Relaxed structures: Fe5Ni6Cu

In Fe5Ni6Cu, one Ni atom in 18 (next to 2 Cu, 6 Fe and 4 Ni) was replaced by Pt or Au. All runs used one cell of 36 atoms, in which the atoms and the lattice relaxed.

Pt substituting for Ni (next to 2 Cu, 6 Fe and 4 Ni) in Fe5Ni6Cu (Cmmm), 1 in 18, spin-polarized, relaxed in PBEsol:
{"group": "Cmm2", "cell": {"a": 10.574, "b": 10.617, "c": 7.028}, "sites": [["Cu", "2b", 0, 0.5, 0.5015], ["Cu", "4d", 0.1697, 0, 0.4941], ["Fe", "2b", 0, 0.5, 0.9984], ["Fe", "4d", 0.1702, 0, 0.0056], ["Fe", "4e", 0, 0.1707, 0.4938], ["Fe", "4e", 0, 0.1716, 0.006], ["Fe", "8f", 0.1662, 0.3327, 0.5003], ["Fe", "8f", 0.1665, 0.3325, 0], ["Ni", "2a", 0, 0, 0.2487], ["Ni", "4d", 0.1651, 0.5, 0.2497], ["Ni", "4d", 0.1665, 0.5, 0.7504], ["Ni", "4e", 0, 0.3328, 0.7512], ["Ni", "4e", 0, 0.3342, 0.249], ["Ni", "8f", 0.1673, 0.1684, 0.249], ["Ni", "8f", 0.1687, 0.1697, 0.7512], ["Pt", "2a", 0, 0, 0.7499]]}

Pt substituting for Ni (next to 2 Cu, 6 Fe and 4 Ni) in Fe5Ni6Cu (Cmmm), 1 in 18, spin-polarized, relaxed in r2SCAN:
{"group": "Cmm2", "cell": {"a": 10.835, "b": 10.885, "c": 6.939}, "sites": [["Cu", "2b", 0, 0.5, 0.5021], ["Cu", "4d", 0.1689, 0, 0.4939], ["Fe", "2b", 0, 0.5, 0.9984], ["Fe", "4d", 0.1718, 0, 0.0067], ["Fe", "4e", 0, 0.165, 0.4922], ["Fe", "4e", 0, 0.1747, 0.0067], ["Fe", "8f", 0.1659, 0.3316, 0.9994], ["Fe", "8f", 0.1667, 0.3386, 0.5008], ["Ni", "2a", 0, 0, 0.2477], ["Ni", "4d", 0.1647, 0.5, 0.2512], ["Ni", "4d", 0.1666, 0.5, 0.7495], ["Ni", "4e", 0, 0.3326, 0.7438], ["Ni", "4e", 0, 0.3341, 0.2567], ["Ni", "8f", 0.1676, 0.1688, 0.2552], ["Ni", "8f", 0.1683, 0.1697, 0.7438], ["Pt", "2a", 0, 0, 0.7534]]}

Au substituting for Ni (next to 2 Cu, 6 Fe and 4 Ni) in Fe5Ni6Cu (Cmmm), 1 in 18, spin-polarized, relaxed in PBEsol:
{"group": "Cmm2", "cell": {"a": 10.566, "b": 10.627, "c": 7.052}, "sites": [["Au", "2a", 0, 0, 0.7483], ["Cu", "2b", 0, 0.5, 0.5026], ["Cu", "4d", 0.1702, 0, 0.4921], ["Fe", "2b", 0, 0.5, 0.9972], ["Fe", "4d", 0.1715, 0, 0.0083], ["Fe", "4e", 0, 0.1729, 0.4904], ["Fe", "4e", 0, 0.1729, 0.0081], ["Fe", "8f", 0.1661, 0.333, 0.5005], ["Fe", "8f", 0.1664, 0.3328, 0.0001], ["Ni", "2a", 0, 0, 0.2481], ["Ni", "4d", 0.1643, 0.5, 0.2497], ["Ni", "4d", 0.1671, 0.5, 0.7503], ["Ni", "4e", 0, 0.3326, 0.7513], ["Ni", "4e", 0, 0.3348, 0.2487], ["Ni", "8f", 0.1676, 0.1688, 0.2492], ["Ni", "8f", 0.1692, 0.1704, 0.7516]]}

Au substituting for Ni (next to 2 Cu, 6 Fe and 4 Ni) in Fe5Ni6Cu (Cmmm), 1 in 18, spin-polarized, relaxed in r2SCAN:
{"group": "Cmm2", "cell": {"a": 10.809, "b": 10.888, "c": 6.983}, "sites": [["Au", "2a", 0, 0, 0.7523], ["Cu", "2b", 0, 0.5, 0.5033], ["Cu", "4d", 0.1691, 0, 0.4914], ["Fe", "2b", 0, 0.5, 0.9971], ["Fe", "4d", 0.1733, 0, 0.0096], ["Fe", "4e", 0, 0.1672, 0.488], ["Fe", "4e", 0, 0.1758, 0.0088], ["Fe", "8f", 0.1659, 0.3321, 0.9996], ["Fe", "8f", 0.1669, 0.3389, 0.5012], ["Ni", "2a", 0, 0, 0.2465], ["Ni", "4d", 0.1639, 0.5, 0.2512], ["Ni", "4d", 0.1673, 0.5, 0.7495], ["Ni", "4e", 0, 0.3322, 0.7441], ["Ni", "4e", 0, 0.335, 0.2567], ["Ni", "8f", 0.1679, 0.1693, 0.2552], ["Ni", "8f", 0.1686, 0.1702, 0.7446]]}
